LiAgSe (P4/nmm)

This crystal was built from LiAgS (Pmmn; itself made from AgCuSe by substitution) by replacing S by Se.

VASP relaxed the cell in PBEsol, with PBE PAW potentials (Li_sv, Se, Ag), a 520 eV cutoff, Gaussian smearing of 0.1 eV. A copy was also relaxed with the machine-learned potential MACE-MPA-0.

Computing times, on virtual CPUs of a shared server
Method | k-points | One run
PBEsol (VASP) | 10×10×6 | 2.5 min on 1 CPU
MACE-MPA-0 | n/a | under 1 s on 1 CPU
One run is the wall time to compute the 6-atom cell from scratch, at fixed geometry with those k-points, plus any analysis of its bands, orbitals and charges, which differs between methods.

A machine-learned potential finds that this structure, once disturbed, distorts and gains at least 18 meV per atom.

Property | PBEsol | MACE-MPA-0
Formation energy (eV/atom) | −0.560 | −0.590
Volume per atom (Å³) | 17.26 | 18.46

It has no band gap in PBEsol.

At 0 K, MACE-MPA-0 finds it unstable against strain.

The crystal is tetragonal, P4/nmm (No. 129, origin choice 1), with a = 3.983 Å, c = 6.531 Å. Its sites are Li 2a (0, 0, 0); Se 2c (0, 1/2, 0.244); Ag 2c (1/2, 0, 0.345).